Orthorhombic V3RuCo2Si3 from first principles

The starting structure is that of CoSi2 (Fm-3m), with 1/2 of the Si replaced by V and 1/3 of the Co replaced by Ru in one ordered arrangement.

PBEsol: plane-wave DFT (VASP), gave the structure
MACE-MPA-0: machine-learned potential, relaxed for itself

Computing times, on virtual CPUs of a shared server
Method | k-points | One run
PBEsol (VASP) | 8×8×8 | 4.8 min on 2 CPUs
MACE-MPA-0 | n/a | under 1 s on 1 CPU
One run is the wall time to compute the 9-atom cell from scratch, at fixed geometry with those k-points, plus any analysis of its bands, orbitals and charges, which differs between methods.

The density of states is a broadened average over interpolated bands, and can be 20% or more from the value at the Fermi level itself. The properties listed below are for a state with no moment on Co.

Formation energy (eV/atom): PBEsol gives −0.257, MACE-MPA-0 gives −0.170
Volume per atom (Å³): PBEsol gives 13.85, MACE-MPA-0 gives 14.40
Bulk modulus (GPa): MACE-MPA-0 gives 137
Density of states at E_F (states/eV per atom): PBEsol gives 0.52

It has no band gap in PBEsol.

At 0 K, MACE-MPA-0 finds no imaginary vibration in a supercell of 72 atoms.

The crystal is orthorhombic, Imm2 (No. 44), with a = 3.865 Å, b = 11.917 Å, c = 5.414 Å. Its sites are Si 4d (0, 0.1669, 0.250), 2b (1/2, 0, 0.269); V 4d (0, 0.1791, 0.742), 2b (0, 1/2, 0.246); Co 4d (0, 0.3355, 0.009); Ru 2a (0, 0, 0.982).